MoGeO4 (P-421m)

This crystal was built from MoGeO4 (I41md) by rearranging the Ge and Mo atoms into a pattern of space group P-421m.

How was it computed?
Structure relaxed by r2SCAN in the program VASP. Also run on that structure: PBEsol+SOC (VASP). Relaxed separately: PBEsol (VASP).

Computing times, on virtual CPUs of a shared Intel Xeon server
Method | k-points | One run
r2SCAN (VASP) | 7×7×6 | not given
r2SCAN (GPAW) | 7×7×6 | 12 min on 8 CPUs
PBEsol (VASP) | 7×7×6 | not given
PBEsol+SOC (VASP) | 7×7×6 | not given
TPSS (VASP) | 7×7×6 | not given
TASK (VASP) | 7×7×6 | not given
HSE06 (VASP) | 4×4×3 | not given
PBEsol+DMFT (w2dynamics) | 8×8×6 | not given
One run is the wall time to compute the 12-atom cell from scratch, at fixed geometry with those k-points, plus any analysis of its bands, orbitals and charges, which differs between methods. DMFT's k-points and times are for primitive cells, which can have fewer atoms, and one run covers its bands and all the iterations of its loop.

r2SCAN tends to overstate a metal's moments. r2SCAN often misses the gap of magnetic compounds like this one. The density of states is a broadened average over interpolated bands, and can be 20% or more from the value at the Fermi level itself. The spins were started parallel, and another order may lie lower.

What does the calculation predict?
Property | r2SCAN | PBEsol | PBEsol+SOC
Formation energy (eV/atom) | −1.926 | n/a | n/a
Spin moment per atom (μB) | 0.33 | 0.22 | 0.27
Volume per atom (Å³) | 10.41 | n/a | n/a
Density of states within 0.4 eV of E_F (states/eV per atom) | 0.17 | 0.38 | 0.34

It has no band gap in r2SCAN, and the states at the Fermi level are mainly Mo d. Dynamical mean-field theory (PBEsol+DMFT in w2dynamics; U = 3.7 eV and J = 0.53 eV on Mo d; a static U of 8 eV on O p) describes the paramagnet at 600 K. Such results depend on U and J, and some true Mott insulators stay metals. The paramagnet is a bad metal, in which d electrons of Mo scatter too strongly to form quasiparticles, so it has no mass enhancement. It has unscreened d moments of up to 1.7 μB.

What is known of its stability?
At 0 K, the machine-learned potential MACE-MPA-0 finds no imaginary vibration in a supercell of 48 atoms.

Where are the atoms?
The crystal is tetragonal (P-421m). Its primitive cell in fractional coordinates:
a, b, c = 4.524, 4.524, 6.105 Å; α, β, γ = 90°, 90°, 90°
O 0.6907 0.3093 0.2464
O 0.7 0.3 0.7721
O 0.1907 0.1889 0.523
O 0.2 0.1982 0.9973
O 0.3111 0.6889 0.2464
O 0.3018 0.6982 0.7721
O 0.8018 0.8 0.9973
O 0.8111 0.8093 0.523
Ge 0.0009 0.9991 0.7674
Ge 0.5009 0.4991 0.002
Mo 0.0009 0.9991 0.2571
Mo 0.5009 0.4991 0.5124